Relaxed structures: Ag3In

The amount of Au in Ag3In was varied, by putting it in place of one Ag atom (next to 9 Ag and 3 In) in cells of 36, 16 and 8 atoms. In each cell the atoms and the lattice relaxed.

Ag3In (P-6m2), relaxed in PBE+D3 (GPAW):
{"group": "P-6m2", "cell": {"a": 3.027, "c": 9.284}, "sites": [["Ag", "1c", "1/3", "2/3", 0], ["Ag", "2g", 0, 0, 0.2442], ["In", "1f", "2/3", "1/3", 0.5]]}

Ag3In (P-6m2), relaxed in LAK (VASP):
{"group": "P-6m2", "cell": {"a": 3.131, "c": 9.949}, "sites": [["Ag", "1c", "1/3", "2/3", 0], ["Ag", "2g", 0, 0, 0.2396], ["In", "1f", "2/3", "1/3", 0.5]]}

Au substituting for Ag (next to 9 Ag and 3 In) in Ag3In (P-6m2), 3.7% Au, relaxed in PBE (Quantum ESPRESSO):
{"group": "P3m1", "cell": {"a": 9.231, "c": 9.478}, "sites": [["Ag", "1a", 0, 0, 0.2451], ["Ag", "1b", "1/3", "2/3", 0.244], ["Ag", "1b", "1/3", "2/3", 0.7562], ["Ag", "1c", "2/3", "1/3", 0.2447], ["Ag", "1c", "2/3", "1/3", 0.7563], ["Ag", "3d", 0.11, 0.2201, 0.9991], ["Ag", "3d", 0.1115, 0.5557, 0.0002], ["Ag", "3d", 0.4455, 0.2227, 0.0006], ["Ag", "6e", 0.0001, 0.3339, 0.7568], ["Ag", "6e", 0.0004, 0.3331, 0.2432], ["Au", "1a", 0, 0, 0.7519], ["In", "3d", 0.2223, 0.4446, 0.4999], ["In", "3d", 0.2228, 0.1114, 0.5009], ["In", "3d", 0.5555, 0.111, 0.4999]]}

Au substituting for Ag (next to 9 Ag and 3 In) in Ag3In (P-6m2), 8.33% Au, relaxed in PBE (Quantum ESPRESSO):
{"group": "P3m1", "cell": {"a": 6.157, "c": 9.462}, "sites": [["Ag", "1a", 0, 0, 0.2454], ["Ag", "1c", "2/3", "1/3", 0.0013], ["Ag", "3d", 0.0003, 0.5002, 0.7569], ["Ag", "3d", 0.001, 0.5005, 0.2433], ["Ag", "3d", 0.1653, 0.3305, 0.9995], ["Au", "1a", 0, 0, 0.7525], ["In", "1b", "1/3", "2/3", 0.4994], ["In", "3d", 0.3338, 0.1669, 0.5009]]}

Au substituting for Ag (next to 9 Ag and 3 In) in Ag3In (P-6m2), 16.7% Au, relaxed in PBE (Quantum ESPRESSO):
8
Lattice="3.0854 0 0 -1.5427 2.672 0 0 0 18.8852" pbc="T T T"
Ag 0 1.781 0.015
Ag 0 0 2.312
In 1.543 0.891 4.752
Au 0 0 7.127
Ag 0 1.781 9.429
Ag 0 0 11.716
In 1.543 0.891 14.154
Ag 0 0 16.594

Au substituting for Ag (next to 9 Ag and 3 In) in Ag3In (P-6m2), 16.7% Au, relaxed in PBE+D3 (GPAW):
8
Lattice="3.0377 0 0 -1.5188 2.6307 0 0 0 18.4852" pbc="T T T"
Ag 0 1.754 0.005
Ag 0 0 2.263
In 1.519 0.877 4.626
Au 0 0 6.965
Ag 0 1.754 9.251
Ag 0 0 11.498
In 1.519 0.877 13.862
Ag 0 0 16.228

Au substituting for Ag (next to 9 Ag and 3 In) in Ag3In (P-6m2), 16.7% Au, relaxed in LAK (VASP):
8
Lattice="3.1567 0 0 -1.5784 2.7338 0 0 0 19.5103" pbc="T T T"
Ag 0 1.823 0.034
Ag 0 0 2.39
In 1.578 0.911 4.952
Au 0 0 7.347
Ag 0 1.823 9.706
Ag 0 0 12.056
In 1.578 0.911 14.623
Ag 0 0 17.178
